Relaxed structures: AgGaTe2

Biaxial strain was applied to AgGaTe2 in the (001) plane. Positive strain is tensile. The atoms and the rest of the lattice relaxed, so that the only stress is the imposed one.

AgGaTe2 (I-42d), relaxed in HSE06 (VASP):
{"group": "I-42d", "cell": {"a": 6.374, "c": 12.147}, "sites": [["Ag", "4a", 0, 0, 0], ["Ga", "4b", 0, 0, 0.5], ["Te", "8d", 0.2293, 0.75, 0.625]]}

AgGaTe2 (I-42d), +0.5% biaxial strain in the (001) plane, relaxed in HSE06 (VASP):
{"group": "I-42d", "cell": {"a": 6.406, "c": 12.069}, "sites": [["Ag", "4a", 0, 0, 0], ["Ga", "4b", 0, 0, 0.5], ["Te", "8d", 0.2288, 0.75, 0.625]]}

AgGaTe2 (I-42d), +0.5% biaxial strain in the (001) plane, relaxed in PBEsol (GPAW):
{"group": "I-42d", "cell": {"a": 6.293, "c": 12.06}, "sites": [["Ag", "4a", 0, 0, 0], ["Ga", "4b", 0, 0, 0.5], ["Te", "8d", 0.2372, 0.75, 0.625]]}

AgGaTe2 (I-42d), +0.5% biaxial strain in the (001) plane, relaxed in r2SCAN (VASP):
{"group": "I-42d", "cell": {"a": 6.388, "c": 12.056}, "sites": [["Ag", "4a", 0, 0, 0], ["Ga", "4b", 0, 0, 0.5], ["Te", "8d", 0.2309, 0.75, 0.625]]}

AgGaTe2 (I-42d), +1% biaxial strain in the (001) plane, relaxed in HSE06 (VASP):
{"group": "I-42d", "cell": {"a": 6.438, "c": 11.991}, "sites": [["Ag", "4a", 0, 0, 0], ["Ga", "4b", 0, 0, 0.5], ["Te", "8d", 0.2284, 0.75, 0.625]]}

AgGaTe2 (I-42d), +1% biaxial strain in the (001) plane, relaxed in PBEsol (GPAW):
{"group": "I-42d", "cell": {"a": 6.324, "c": 11.978}, "sites": [["Ag", "4a", 0, 0, 0], ["Ga", "4b", 0, 0, 0.5], ["Te", "8d", 0.2369, 0.75, 0.625]]}

AgGaTe2 (I-42d), +1% biaxial strain in the (001) plane, relaxed in r2SCAN (VASP):
{"group": "I-42d", "cell": {"a": 6.419, "c": 11.974}, "sites": [["Ag", "4a", 0, 0, 0], ["Ga", "4b", 0, 0, 0.5], ["Te", "8d", 0.2305, 0.75, 0.625]]}

AgGaTe2 (I-42d), +1.5% biaxial strain in the (001) plane, relaxed in HSE06 (VASP):
{"group": "I-42d", "cell": {"a": 6.47, "c": 11.912}, "sites": [["Ag", "4a", 0, 0, 0], ["Ga", "4b", 0, 0, 0.5], ["Te", "8d", 0.2279, 0.75, 0.625]]}

AgGaTe2 (I-42d), +1.5% biaxial strain in the (001) plane, relaxed in PBEsol (GPAW):
{"group": "I-42d", "cell": {"a": 6.356, "c": 11.895}, "sites": [["Ag", "4a", 0, 0, 0], ["Ga", "4b", 0, 0, 0.5], ["Te", "8d", 0.2366, 0.75, 0.625]]}

AgGaTe2 (I-42d), +1.5% biaxial strain in the (001) plane, relaxed in r2SCAN (VASP):
{"group": "I-42d", "cell": {"a": 6.451, "c": 11.892}, "sites": [["Ag", "4a", 0, 0, 0], ["Ga", "4b", 0, 0, 0.5], ["Te", "8d", 0.23, 0.75, 0.625]]}

AgGaTe2 (I-42d), +1.5% biaxial strain in the (001) plane, other dimensions held, relaxed in HSE06 (VASP):
{"group": "I-42d", "cell": {"a": 6.47, "c": 12.148}, "sites": [["Ag", "4a", 0, 0, 0], ["Ga", "4b", 0, 0, 0.5], ["Te", "8d", 0.2276, 0.75, 0.625]]}

AgGaTe2 (I-42d), +1.5% biaxial strain in the (001) plane, other dimensions held, relaxed in PBEsol (GPAW):
{"group": "I-42d", "cell": {"a": 6.356, "c": 12.141}, "sites": [["Ag", "4a", 0, 0, 0], ["Ga", "4b", 0, 0, 0.5], ["Te", "8d", 0.2366, 0.75, 0.625]]}

AgGaTe2 (I-42d), +1.5% biaxial strain in the (001) plane, other dimensions held, relaxed in r2SCAN (VASP):
{"group": "I-42d", "cell": {"a": 6.451, "c": 12.138}, "sites": [["Ag", "4a", 0, 0, 0], ["Ga", "4b", 0, 0, 0.5], ["Te", "8d", 0.2299, 0.75, 0.625]]}
